Relaxed structures: TiGe2

Films of TiGe2 with (010) faces were cut to different thicknesses. Each has the bulk's composition, and bare surfaces. The in-plane lattice was held at the bulk's, and all atoms relaxed.

TiGe2 (Fddd), relaxed in PBE (CP2K):
{"group": "Fddd", "origin": 2, "cell": {"a": 5.096, "b": 8.703, "c": 8.845}, "sites": [["Ge", "16f", 0.125, 0.2955, 0.125], ["Ti", "8b", 0.125, 0.125, 0.625]]}

The (010) surface of TiGe2 (Fddd), 4.3 Å film, relaxed in PBEsol (GPAW):
6
Lattice="5.0324 0 0 -2.4775 4.3356 0 0 0 16.5228" pbc="T T F"
Ge 1.277 2.168 6.561
Ti 0 0 7.264
Ge 2.516 0 7.941
Ge -1.239 2.168 8.582
Ti 1.277 2.168 9.259
Ge 0 0 9.962

The (010) surface of TiGe2 (Fddd), 4.3 Å film, relaxed in PBE (CP2K):
6
Lattice="5.1039 -0.0185 0 -2.5286 4.4251 0 0 0 16.5228" pbc="T T F"
Ge 1.288 2.203 6.51
Ti 0 0 7.274
Ge 2.552 -0.009 7.897
Ge -1.264 2.213 8.626
Ti 1.288 2.203 9.249
Ge 0 0 10.013

The (010) surface of TiGe2 (Fddd), 6.4 Å film, relaxed in PBEsol (GPAW):
9
Lattice="5.0324 0 0 -2.4775 4.3356 0 0 0 18.654" pbc="T T F"
Ge 1.277 2.168 6.615
Ti 0 0 7.479
Ge 2.516 0 7.764
Ge -1.239 2.168 8.401
Ti 1.277 2.168 9.327
Ge 0 0 10.253
Ge 2.516 0 10.89
Ti -1.239 2.168 11.175
Ge 1.277 2.168 12.039

The (010) surface of TiGe2 (Fddd), 6.4 Å film, relaxed in PBE (CP2K):
9
Lattice="5.1039 -0.0185 0 -2.5286 4.4251 0 0 0 18.654" pbc="T T F"
Ge 1.288 2.203 6.561
Ti 0 0 7.462
Ge 2.552 -0.009 7.701
Ge -1.264 2.213 8.397
Ti 1.288 2.203 9.327
Ge 0 0 10.257
Ge 2.552 -0.009 10.953
Ti -1.264 2.213 11.192
Ge 1.288 2.203 12.093

The (010) surface of TiGe2 (Fddd), 8.5 Å film, relaxed in PBEsol (GPAW):
12
Lattice="5.0324 0 0 -2.4775 4.3356 0 0 0 20.7853" pbc="T T F"
Ge 1.277 2.168 6.655
Ti 0 0 7.338
Ge 2.516 0 7.734
Ge -1.239 2.168 8.445
Ti 1.277 2.168 9.474
Ge 0 0 10.056
Ge 2.516 0 10.729
Ti -1.239 2.168 11.312
Ge 1.277 2.168 12.34
Ge 0 0 13.051
Ti 2.516 0 13.447
Ge -1.239 2.168 14.13

The (010) surface of TiGe2 (Fddd), 8.5 Å film, relaxed in PBE (CP2K):
12
Lattice="5.1039 -0.0185 0 -2.5286 4.4251 0 0 0 20.7853" pbc="T T F"
Ge 1.288 2.203 6.582
Ti 0 0 7.299
Ge 2.552 -0.009 7.641
Ge -1.264 2.213 8.419
Ti 1.288 2.203 9.465
Ge 0 0 10.043
Ge 2.552 -0.009 10.743
Ti -1.264 2.213 11.321
Ge 1.288 2.203 12.367
Ge 0 0 13.144
Ti 2.552 -0.009 13.486
Ge -1.264 2.213 14.204

The (010) surface of TiGe2 (Fddd), 10.7 Å film, relaxed in PBEsol (GPAW):
15
Lattice="5.0324 0 0 -2.4775 4.3356 0 0 0 22.9166" pbc="T T F"
Ge 1.277 2.168 6.586
Ti 0 0 7.31
Ge 2.516 0 7.737
Ge -1.239 2.168 8.46
Ti 1.277 2.168 9.365
Ge 0 0 10.03
Ge 2.516 0 10.726
Ti -1.239 2.168 11.458
Ge 1.277 2.168 12.19
Ge 0 0 12.886
Ti 2.516 0 13.552
Ge -1.239 2.168 14.456
Ge 1.277 2.168 15.18
Ti 0 0 15.606
Ge 2.516 0 16.33

The (010) surface of TiGe2 (Fddd), 10.7 Å film, relaxed in PBE (CP2K):
15
Lattice="5.1039 -0.0185 0 -2.5286 4.4251 0 0 0 22.9166" pbc="T T F"
Ge 1.288 2.203 6.485
Ti 0 0 7.248
Ge 2.552 -0.009 7.627
Ge -1.264 2.213 8.421
Ti 1.288 2.203 9.321
Ge 0 0 9.992
Ge 2.552 -0.009 10.729
Ti -1.264 2.213 11.458
Ge 1.288 2.203 12.188
Ge 0 0 12.924
Ti 2.552 -0.009 13.596
Ge -1.264 2.213 14.496
Ge 1.288 2.203 15.29
Ti 0 0 15.669
Ge 2.552 -0.009 16.432
